Relaxed structures: Hf5CN4

The amount of Cl in Hf5CN4 was varied, by putting it in place of one N atom (site 2 of 2) in cells of 20 and 10 atoms. In each cell the atoms and the lattice relaxed.

Hf5CN4 (Immm), relaxed in MS2 (VASP):
{"group": "Immm", "cell": {"a": 3.198, "b": 4.516, "c": 15.98}, "sites": [["C", "2d", 0, 0.5, 0], ["Hf", "2a", 0, 0, 0], ["Hf", "4i", 0, 0, 0.1998], ["Hf", "4i", 0, 0, 0.401], ["N", "4j", 0, 0.5, 0.2013], ["N", "4j", 0, 0.5, 0.399]]}

Cl substituting for N (site 2 of 2) in Hf5CN4 (Immm), 12.5% Cl, relaxed in PBEsol (VASP):
20
Lattice="3.2329 4.5854 0 3.2377 -4.5888 0 -1.6164 -2.2927 -8.1306" pbc="T T T"
Hf -1.494 -2.299 -7.954
Hf 1.497 -2.288 -7.954
Hf 3.25 -4.527 -6.53
N 3.236 -2.295 -6.467
Hf 3.223 -0.063 -6.53
N 0.001 -2.294 -6.408
N 1.618 -0.001 -4.982
N 1.62 -4.588 -4.858
Hf 1.611 -2.343 -4.864
Hf 4.862 -2.248 -4.864
Hf 0.157 -0.02 -3.424
Hf 3.079 0.018 -3.424
N 3.236 -2.295 -3.267
N 3.234 2.292 -3.259
Cl 4.853 -0.003 -1.657
Hf 1.617 -2.065 -1.609
N 1.618 -0.001 -1.612
Hf 1.618 2.063 -1.609
C 3.236 -2.295 -0.014
C 3.234 2.292 -0.02

Cl substituting for N (site 2 of 2) in Hf5CN4 (Immm), 25% Cl, relaxed in PBEsol (VASP):
10
Lattice="-3.2473 0 0 0 4.401 0 1.6236 -2.2005 -10.3839" pbc="T T T"
C -1.624 0 -9.793
Hf -1.624 2.201 -9.599
Hf 0 0 -8.13
N 0 2.201 -8.062
Hf -1.624 2.201 -6.466
N -1.624 0 -6.427
Hf 0 0 -4.969
N 0 2.201 -5.044
Cl -1.624 0 -2.949
Hf -1.624 2.201 -0.864

Cl substituting for N (site 2 of 2) in Hf5CN4 (Immm), 25% Cl, relaxed in MS2 (VASP):
10
Lattice="-3.2545 0 0 0 4.4021 0 1.6272 -2.2011 -10.572" pbc="T T T"
C -1.627 0 -9.926
Hf -1.627 2.201 -9.743
Hf 0 0 -8.27
N 0 2.201 -8.193
Hf -1.627 2.201 -6.601
N -1.627 0 -6.547
N 0 2.201 -5.184
Hf 0 0 -5.093
Cl -1.627 0 -3.073
Hf -1.627 2.201 -0.801
